Tetragonal SMoO6 from first principles

This crystal was derived from WMoO6 (P4212; itself made from WO3 by substitution) by replacing W by Te, then replacing Te by S.

We optimised the atoms and lattice with plane-wave r2SCAN in VASP, keeping the symmetry. We then ran the hybrid HSEsol (VASP) on the result. For comparison we relaxed it with PBEsol (VASP) and the machine-learned potential PET-OMat-S.

Computing times, on virtual CPUs of a shared Intel Xeon server
Method | k-points | One run
r2SCAN (VASP) | 6×6×4 | 3.5 min on 2 CPUs
PBEsol (VASP) | 6×6×4 | 2.1 min on 2 CPUs
revTPSS (VASP) | 6×6×4 | 4.1 min on 2 CPUs
HSEsol (VASP) | 3×3×2 | 4 min on 6 CPUs
PET-OMat-S | n/a | under 1 s on 1 CPU
One run is the wall time to compute the 16-atom cell from scratch, at fixed geometry with those k-points, plus any analysis of its bands, orbitals and charges, which differs between methods.

A machine-learned potential finds that this structure, once disturbed, distorts and gains at least 579 meV per atom. The formation energy's elemental references include the S8 molecule.

Property | r2SCAN | HSEsol | PBEsol | PET-OMat-S
Band gap (eV) | 0.15 | 0.77 | 0.03 | n/a
Formation energy (eV/atom) | −1.002 | n/a | −1.055 | n/a
Volume per atom (Å³) | 10.71 | n/a | 10.70 | 11.13

The r2SCAN gap is so narrow that the bands may be crossed or inverted.

At 0 K, PET-OMat-S finds it unstable, with imaginary vibration at the zone centre (down to 544i cm⁻¹).

The crystal is tetragonal (P4/mbm). Its primitive cell in POSCAR format:
SMoO6
1.0
4.9565 0 0
0 4.9565 0
0 0 6.9743
O Mo S
12 2 2
Direct
0.3132 0.3132 0.5
0.8363 0.8363 0
0.3363 0.6637 0
0.1637 0.1637 0
0.8132 0.1868 0.5
0.6868 0.6868 0.5
0.1868 0.8132 0.5
0.6637 0.3363 0
0 0.5 0.7279
0.5 0 0.2721
0 0.5 0.2721
0.5 0 0.7279
0 0.5 0
0.5 0 0
0 0.5 0.5
0.5 0 0.5